Relaxed structures: CoNi2Al2

In CoNi2Al2, every Ni atom was replaced by Cu or Pt. Each began in the structure of CoNi2Al2, and the atoms and the lattice relaxed within its symmetry.

CoPt2Al2 (Imm2), held on the lattice of CoNi2Al2, relaxed in PBE (Quantum ESPRESSO):
{"group": "Imm2", "cell": {"a": 2.675, "b": 3.524, "c": 12.77}, "sites": [["Al", "2a", 0, 0, 0.0093], ["Al", "2a", 0, 0, 0.4005], ["Co", "2a", 0, 0, 0.5834], ["Pt", "2a", 0, 0, 0.1923], ["Pt", "2a", 0, 0, 0.8145]]}
